Relaxed structures: CdZnIn4O8

In CdZnIn4O8, every In atom was replaced by Al, Sc or Ga. Each began in the structure of CdZnIn4O8, and the atoms and the lattice relaxed within its symmetry.

CdZnGa4O8 (F-43m), held on the lattice of CdZnIn4O8, relaxed in PBEsol (VASP):
{"group": "F-43m", "cell": {"a": 9.078}, "sites": [["Cd", "4b", 0, 0, 0.5], ["Ga", "16e", 0.1259, 0.1259, 0.8741], ["O", "16e", 0.1102, 0.1102, 0.1102], ["O", "16e", 0.1444, 0.1444, 0.6444], ["Zn", "4c", 0.25, 0.25, 0.25]]}
